Crystal record: W3TaRh2 (Fmm2)

This crystal was modelled from W3MoRh2 (Fmm2; itself made from Ta3MoCo2 by substitution) by replacing Mo by Ta.

Method
The geometry is from r2SCAN (500 eV cutoff) under symmetry constraints. Values from the hybrid HSE06 follow a separate relaxation.

Computing times, on virtual CPUs of a shared AMD EPYC server
Method | k-points | One run
r2SCAN | 10×10×10 | 1.9 min on 1 CPU
r2SCAN+SOC | 10×10×10 | 3 min on 2 CPUs
HSE06 | 8×8×8 | 59 s on 6 CPUs
PBEsol+DMFT (w2dynamics) | 8×8×8 | not given
One run is the wall time to compute the 6-atom cell from scratch, at fixed geometry with those k-points, plus any analysis of its bands, orbitals and charges, which differs between methods. DMFT's k-points and times are for primitive cells, which can have fewer atoms, and one run covers its bands and all the iterations of its loop.

The plasma energy is the unscreened one, from the bands' slopes on the Fermi surface, which was sampled on a fine grid of its own, and not on the k-mesh. It is not the plasmon's energy, which is shifted by transitions between bands. Among metals that have been measured, Drude fits to optical data mostly come within 10% of such values for simple and noble metals. They are up to about 40% lower for transition metals and their compounds, and lower still for strongly correlated ones. The mean over directions is a root mean square. Spin-orbit coupling can matter with Ta and W: in tests on metals with 5d elements, it lowered the plasma energy by 5% typically and 17% at most. The product ρλ of resistivity and mean free path follows from the Fermi surface alone, which was sampled on a fine grid of its own, and not on the k-mesh. It assumes one mean free path λ for all electrons, and gives neither ρ nor λ by itself. The smaller it is, the less resistivity a thin film's or wire's surfaces add. As a guide to real films it is rough: among metals that have been measured, fits to resistivity against thickness match it for some, and are larger for most, at times tenfold. The mean over directions is a harmonic one. Spin-orbit coupling can matter with Ta and W: in tests on W and Pt, it raised ρλ by 10 to 25%. HSE06 tends to make a metal's bands too wide and its moments too large, so a GGA is often nearer to measurement.

Structure
The crystal is orthorhombic (Fmm2). Its primitive cell in extended XYZ format, in Å:
6
Lattice="0 4.3423 4.376 2.5262 0 4.376 2.5262 4.3423 0" pbc="T T T"
Ta 2.526 4.342 1.339
Rh 1.263 2.171 2.191
Rh 3.789 6.514 6.567
W 2.526 4.342 7.407
W 2.526 5.63 4.377
W 2.526 3.055 4.377

Stability
At 0 K, PBEsol in a DFT program finds it unstable, with imaginary vibration at the zone centre (down to 45i cm⁻¹). In r2SCAN it is unstable against its elements.

Properties
Formation energy (eV/atom): r2SCAN gives 0.070, HSE06 gives 0.019
Volume per atom (Å³): r2SCAN gives 16.00, HSE06 gives 15.88
Drude plasma energy (mean over directions), in eV: r2SCAN gives 3.64
Resistivity times mean free path, ρλ (mean over directions), in 10⁻¹⁶ Ω m²: r2SCAN gives 12.0

It has no band gap in r2SCAN. It has none in HSE06 either. Dynamical mean-field theory (PBEsol+DMFT in w2dynamics; U = 4.5 eV and J = 0.67 eV on Rh d) describes the paramagnet at 600 K. Such results depend on U and J. The paramagnet is a Fermi liquid. It has a mass enhancement of 1.0 and no large unscreened d moment.